Monoclinic HfPtS2Se2 from first principles

This crystal was modelled from TiPtS2Se2 (C2/m; itself made from PtSe2 by substitution) by replacing Ti by Hf.

Method
The geometry is from PBE+D3(BJ) (VASP, 500 eV cutoff) under symmetry constraints. Single-point runs followed with r2SCAN+rVV10 (VASP).

Computing times, on virtual CPUs of a shared server
Method | k-points | One run
PBE+D3(BJ) (VASP) | 11×8×11 | 2.9 min on 4 CPUs
r2SCAN+rVV10 (VASP) | 11×8×11 | 5.5 min on 6 CPUs
One run is the wall time to compute the 6-atom cell from scratch, at fixed geometry with those k-points, plus any analysis of its bands, orbitals and charges, which differs between methods.

A machine-learned potential finds that this structure, once disturbed, distorts and gains at least 10 meV per atom. Spin-orbit coupling is left out of the properties listed below, though the crystal holds Pt. The formation energy's elemental references include the S8 molecule. A review of the runs doubts the band gap from r2SCAN+rVV10 (VASP), as the k-points may have missed a band edge, or a crossing of bands.

Structure
data_HfPtS2Se2
_symmetry_space_group_name_H-M 'C2/m'
_symmetry_Int_Tables_number 12
_cell_length_a 12.408
_cell_length_b 3.659
_cell_length_c 5.998
_cell_angle_alpha 90
_cell_angle_beta 112.22
_cell_angle_gamma 90
loop_
_atom_site_label
_atom_site_fract_x
_atom_site_fract_y
_atom_site_fract_z
S1 0.3763 0 0.0756
Hf1 0 0 0
Se1 0.1364 0 0.4671
Pt1 0 0.5 0.5

Hf has 4 S at 2.54 and 2 Se at 2.67 Å; Pt has 2 S at 2.43 and 4 Se at 2.55 Å.

Properties
Property | PBE+D3(BJ) | r2SCAN+rVV10
Band gap (eV) | 0.00 | 0.11
Formation energy (eV/atom) | −0.896 | n/a
Volume per atom (Å³) | 21.01 | n/a

It has no band gap in PBE+D3(BJ).